Relaxed structures from a DFT study of Cr on Si's site in SiC (F-43m); neutral

They can include metastable forms, forms that only their symmetry keeps from distorting, and reference structures, such as a clean host or a free molecule. Many lattices were held, and may come from another functional.

A supercell with the defect (32 C, 1 Cr and 31 Si atoms, net moment 2 μB), relaxed in r2SCAN:
64
Lattice="0 8.7081 0 -8.7081 0 0 0 0 8.7081" pbc="T T T"
Si -4.354 0 0
Cr 0 0 0
Si -2.183 2.184 0.005
Si -4.354 4.354 0
Si 0 4.354 0
Si -6.524 6.525 0.005
C -7.584 1.124 1.124
C -3.268 1.09 1.09
C -5.438 3.27 1.089
C -1.09 3.269 1.09
C -7.618 5.44 1.09
C -3.27 5.438 1.089
C -5.439 7.618 1.09
C -1.123 7.585 1.124
Si -2.183 0.005 2.184
Si -4.355 2.178 2.178
Si -0.004 2.184 2.184
Si -6.53 4.353 2.178
Si -2.178 4.356 2.178
Si -8.703 6.525 2.184
Si -4.352 6.53 2.178
Si -6.524 8.704 2.184
C -5.438 1.089 3.27
C -1.09 1.09 3.269
C -7.619 3.27 3.27
C -3.266 3.266 3.266
C -5.442 5.442 3.266
C -1.088 5.438 3.27
C -7.618 7.618 3.269
C -3.27 7.619 3.27
Si -4.354 0 4.354
Si 0 0 4.354
Si -6.53 2.178 4.353
Si -2.178 2.178 4.356
Si -4.354 4.354 4.354
Si 0 4.354 4.354
Si -6.53 6.53 4.356
Si -2.178 6.53 4.353
C -7.618 1.09 5.44
C -3.27 1.089 5.438
C -5.442 3.266 5.442
C -1.088 3.27 5.438
C -7.619 5.438 5.438
C -3.266 5.442 5.442
C -5.438 7.619 5.438
C -1.09 7.618 5.44
Si -6.524 0.005 6.525
Si -8.703 2.184 6.525
Si -4.352 2.178 6.53
Si -6.53 4.356 6.53
Si -2.178 4.353 6.53
Si -4.355 6.53 6.53
Si -0.004 6.525 6.525
Si -2.183 8.704 6.525
C -5.439 1.09 7.618
C -1.123 1.124 7.585
C -7.618 3.269 7.618
C -3.27 3.27 7.619
C -5.438 5.438 7.619
C -1.09 5.44 7.618
C -7.584 7.585 7.585
C -3.268 7.618 7.618
Si -6.524 2.184 8.704
Si -2.183 6.525 8.704

A supercell with the defect (108 C, 1 Cr and 107 Si atoms, net moment 2 μB), relaxed in r2SCAN:
216
Lattice="0 13.0622 0 -13.0622 0 0 0 0 13.0622" pbc="T T T"
Si -8.708 0 0
Si -4.354 0 0
Si -6.531 2.178 0
Si -2.185 2.185 0.005
Si -8.704 4.358 -0.001
Si -4.358 4.358 0.001
Si 0 4.354 0
Si -10.884 6.531 0
Si -6.531 6.531 0
Si -2.178 6.531 0
Si -8.704 8.705 0.001
Si -4.357 8.705 -0.001
Si 0 8.708 0
Si -10.878 10.877 0.005
Si -6.531 10.885 0
C -11.938 1.125 1.125
C -7.62 1.089 1.089
C -3.27 1.09 1.091
C -9.79 3.272 1.088
C -5.444 3.267 1.089
C -1.091 3.269 1.091
C -11.974 5.442 1.089
C -7.618 5.444 1.089
C -3.267 5.444 1.089
C -9.795 7.618 1.089
C -5.444 7.618 1.089
C -1.089 7.62 1.089
C -11.972 9.793 1.091
C -7.618 9.795 1.089
C -3.272 9.79 1.089
C -1.124 11.938 1.124
C -9.793 11.971 1.091
C -5.443 11.973 1.089
Si -6.531 0 2.178
Si -2.184 0.004 2.184
Si -8.707 2.178 2.178
Si -4.357 2.179 2.179
Si -0.005 2.185 2.185
Si -10.884 4.355 2.178
Si -6.531 4.355 2.178
Si -2.179 4.357 2.179
Si -8.707 6.531 2.178
Si -4.355 6.532 2.178
Si 0 6.531 2.178
Si -10.884 8.705 2.179
Si -6.53 8.707 2.178
Si -2.178 8.707 2.178
Si -13.058 10.878 2.184
Si -8.705 10.884 2.179
Si -4.355 10.885 2.178
Si -10.878 13.057 2.185
C -9.79 1.089 3.272
C -5.444 1.089 3.267
C -1.091 1.09 3.27
C -11.974 3.272 3.272
C -7.619 3.266 3.266
C -3.267 3.266 3.267
C -9.796 5.443 3.266
C -5.443 5.443 3.266
C -1.089 5.444 3.267
C -11.973 7.618 3.267
C -7.619 7.619 3.266
C -3.266 7.619 3.266
C -9.796 9.796 3.267
C -5.443 9.796 3.266
C -1.089 9.79 3.272
C -11.972 11.971 3.27
C -7.618 11.973 3.267
C -3.272 11.974 3.272
Si -8.704 -0.001 4.358
Si -4.357 0.001 4.357
Si 0 0 4.354
Si -10.884 2.178 4.355
Si -6.531 2.178 4.355
Si -2.179 2.179 4.357
Si -8.708 4.355 4.354
Si -4.355 4.355 4.355
Si -0.001 4.358 4.358
Si -10.884 6.531 4.355
Si -6.531 6.531 4.354
Si -2.178 6.532 4.355
Si -8.707 8.708 4.355
Si -4.354 8.708 4.354
Si 0.001 8.705 4.357
Si -10.884 10.884 4.357
Si -6.53 10.885 4.355
Si -2.178 10.885 4.355
C -11.974 1.089 5.443
C -7.618 1.089 5.444
C -3.267 1.089 5.444
C -9.796 3.266 5.443
C -5.443 3.266 5.443
C -1.089 3.267 5.444
C -11.973 5.444 5.444
C -7.62 5.443 5.443
C -3.266 5.443 5.443
C -9.796 7.619 5.443
C -5.443 7.619 5.443
C -1.089 7.618 5.444
C -11.973 9.795 5.444
C -7.619 9.796 5.443
C -3.266 9.796 5.443
C -9.795 11.973 5.444
C -5.444 11.973 5.444
C -1.089 11.973 5.443
Si -10.884 0 6.531
Si -6.531 0 6.531
Si -2.178 0 6.531
Si -8.707 2.178 6.531
Si -4.355 2.178 6.531
Si 0 2.178 6.531
Si -10.884 4.355 6.531
Si -6.531 4.355 6.531
Si -2.178 4.355 6.531
Si -8.708 6.531 6.531
Si -4.354 6.531 6.531
Si 0 6.531 6.531
Si -10.884 8.707 6.531
Si -6.531 8.708 6.531
Si -2.178 8.707 6.53
Si -8.707 10.885 6.531
Si -4.355 10.885 6.53
Si 0 10.885 6.531
C -9.795 1.089 7.618
C -5.444 1.089 7.618
C -1.089 1.089 7.62
C -11.973 3.267 7.618
C -7.619 3.266 7.619
C -3.266 3.266 7.619
C -9.796 5.443 7.619
C -5.443 5.443 7.62
C -1.089 5.444 7.618
C -11.973 7.618 7.618
C -7.62 7.619 7.62
C -3.266 7.619 7.619
C -9.796 9.796 7.619
C -5.443 9.796 7.619
C -1.089 9.795 7.618
C -11.974 11.973 7.62
C -7.618 11.973 7.618
C -3.267 11.973 7.618
Si -8.704 0.001 8.704
Si -4.358 -0.001 8.704
Si 0 0 8.708
Si -10.883 2.179 8.705
Si -6.531 2.178 8.707
Si -2.178 2.178 8.707
Si -8.707 4.355 8.707
Si -4.354 4.355 8.708
Si 0.001 4.358 8.704
Si -10.884 6.532 8.707
Si -6.531 6.531 8.708
Si -2.178 6.531 8.707
Si -8.708 8.708 8.708
Si -4.355 8.708 8.707
Si -0.001 8.705 8.704
Si -10.884 10.885 8.707
Si -6.531 10.885 8.707
Si -2.179 10.884 8.705
C -11.972 1.09 9.793
C -7.618 1.089 9.795
C -3.272 1.089 9.79
C -9.796 3.266 9.796
C -5.443 3.266 9.796
C -1.088 3.272 9.79
C -11.973 5.444 9.795
C -7.619 5.443 9.796
C -3.266 5.443 9.796
C -9.796 7.619 9.796
C -5.443 7.619 9.796
C -1.089 7.618 9.795
C -11.974 9.79 9.79
C -7.619 9.796 9.796
C -3.267 9.796 9.796
C -9.79 11.974 9.79
C -5.444 11.973 9.795
C -1.091 11.971 9.793
Si -10.877 0.004 10.877
Si -6.531 0 10.884
Si -13.058 2.185 10.877
Si -8.705 2.179 10.883
Si -4.355 2.178 10.884
Si -10.883 4.357 10.883
Si -6.531 4.355 10.884
Si -2.178 4.355 10.884
Si -8.707 6.532 10.884
Si -4.355 6.531 10.884
Si 0 6.531 10.884
Si -10.884 8.707 10.884
Si -6.531 8.707 10.884
Si -2.179 8.705 10.884
Si -8.707 10.885 10.884
Si -4.357 10.884 10.884
Si -0.005 10.877 10.877
Si -2.185 13.057 10.877
C -1.125 1.124 11.938
C -11.938 11.937 11.938
C -9.793 1.09 11.972
C -5.443 1.089 11.974
C -11.972 3.269 11.972
C -7.618 3.267 11.973
C -3.272 3.272 11.974
C -9.795 5.444 11.973
C -5.444 5.444 11.973
C -1.089 5.442 11.974
C -11.974 7.62 11.974
C -7.618 7.618 11.973
C -3.267 7.618 11.973
C -9.79 9.79 11.974
C -5.444 9.795 11.973
C -1.091 9.793 11.972
C -7.62 11.973 11.974
C -3.27 11.971 11.972
Cr -13.061 0.001 13.061
Si -10.877 2.185 13.058
Si -2.184 10.878 13.058

A supercell with the defect (32 C, 1 Cr and 31 Si atoms, net moment 2 μB), relaxed in HSE06 with r2SCAN's correction to the forces for the k-mesh:
64
Lattice="0 8.6873 0 -8.6873 0 0 0 0 8.6873" pbc="T T T"
Si -2.178 2.18 0.004
Si -6.508 6.509 0.004
C -7.569 1.118 1.12
C -3.262 1.087 1.089
C -5.426 3.261 1.087
C -1.089 3.26 1.089
C -7.601 5.426 1.089
C -3.263 5.424 1.087
C -5.427 7.599 1.089
C -1.121 7.567 1.121
Si -2.178 0.005 2.178
Si -4.344 2.174 2.172
Si -0.004 2.18 2.178
Si -6.514 4.343 2.172
Si -2.172 4.346 2.172
Si -8.682 6.509 2.178
Si -4.341 6.515 2.172
Si -6.508 8.684 2.178
C -5.426 1.085 3.263
C -1.089 1.087 3.262
C -7.602 3.261 3.263
C -3.259 3.257 3.259
C -5.43 5.428 3.259
C -1.087 5.424 3.263
C -7.601 7.599 3.262
C -3.263 7.6 3.263
Si -8.686 0.001 4.343
Si -4.343 0.001 4.343
Si -6.513 2.174 4.341
Si -2.172 2.174 4.344
Si -8.686 4.345 4.343
Si -4.343 4.345 4.343
Si -6.514 6.515 4.344
Si -2.172 6.515 4.341
C -7.601 1.087 5.427
C -3.263 1.085 5.426
C -5.43 3.257 5.43
C -1.087 3.261 5.426
C -7.602 5.425 5.426
C -3.259 5.428 5.43
C -5.426 7.6 5.426
C -1.089 7.599 5.427
Si -6.508 0.006 6.508
Si -8.682 2.18 6.508
Si -4.341 2.174 6.513
Si -6.513 4.346 6.513
Si -2.172 4.343 6.514
Si -4.344 6.515 6.514
Si -0.004 6.509 6.508
Si -2.178 8.684 6.508
C -5.427 1.087 7.601
C -1.12 1.118 7.569
C -7.601 3.26 7.601
C -3.263 3.261 7.602
C -5.426 5.425 7.602
C -1.089 5.426 7.601
C -7.569 7.568 7.569
C -3.262 7.599 7.601
Cr -8.686 0.001 8.686
Si -4.343 0.001 8.686
Si -6.508 2.18 8.682
Si -8.686 4.345 8.686
Si -4.343 4.345 8.686
Si -2.178 6.509 8.682

A supercell with the defect (32 C, 1 Cr and 31 Si atoms, net moment 2 μB), relaxed in PBEsol with r2SCAN's correction to the forces for the k-mesh:
64
Lattice="0 8.7165 0 -8.7165 0 0 0 0 8.7165" pbc="T T T"
Si -2.182 2.185 0.006
Si -6.531 6.534 0.006
Cr -0.002 8.714 0.002
C -7.602 1.114 1.116
C -3.273 1.091 1.092
C -5.446 3.271 1.091
C -1.092 3.272 1.092
C -7.626 5.443 1.092
C -3.273 5.444 1.09
C -5.445 7.625 1.092
C -1.118 7.599 1.118
Si -2.184 0.009 2.184
Si -4.36 2.181 2.179
Si -0.006 2.185 2.182
Si -6.536 4.357 2.179
Si -2.179 4.361 2.179
Si -8.708 6.533 2.184
Si -4.355 6.538 2.179
Si -6.531 8.711 2.182
C -5.445 1.088 3.273
C -1.092 1.091 3.273
C -7.628 3.271 3.273
C -3.27 3.268 3.27
C -5.448 5.447 3.27
C -1.09 5.444 3.273
C -7.626 7.625 3.273
C -3.273 7.626 3.273
Si -8.715 0.001 4.357
Si -4.358 0.001 4.358
Si -6.535 2.181 4.355
Si -2.179 2.181 4.36
Si -8.715 4.359 4.358
Si -4.357 4.359 4.357
Si -6.536 6.537 4.36
Si -2.179 6.538 4.355
C -7.626 1.09 5.445
C -3.273 1.088 5.445
C -5.448 3.268 5.448
C -1.091 3.271 5.446
C -7.628 5.444 5.445
C -3.27 5.447 5.448
C -5.446 7.626 5.446
C -1.092 7.625 5.445
Si -6.532 0.007 6.532
Si -8.709 2.185 6.532
Si -4.355 2.181 6.535
Si -6.535 4.361 6.535
Si -2.179 4.357 6.536
Si -4.36 6.537 6.536
Si -0.006 6.534 6.531
Si -2.182 8.711 6.531
C -5.445 1.09 7.626
C -1.116 1.114 7.602
C -7.626 3.271 7.626
C -3.273 3.271 7.628
C -5.445 5.444 7.628
C -1.092 5.443 7.626
C -7.602 7.601 7.602
C -3.273 7.625 7.626
Si -4.357 0.001 8.715
Si -6.532 2.185 8.709
Si -8.715 4.359 8.715
Si -4.358 4.359 8.715
Si -2.184 6.533 8.708
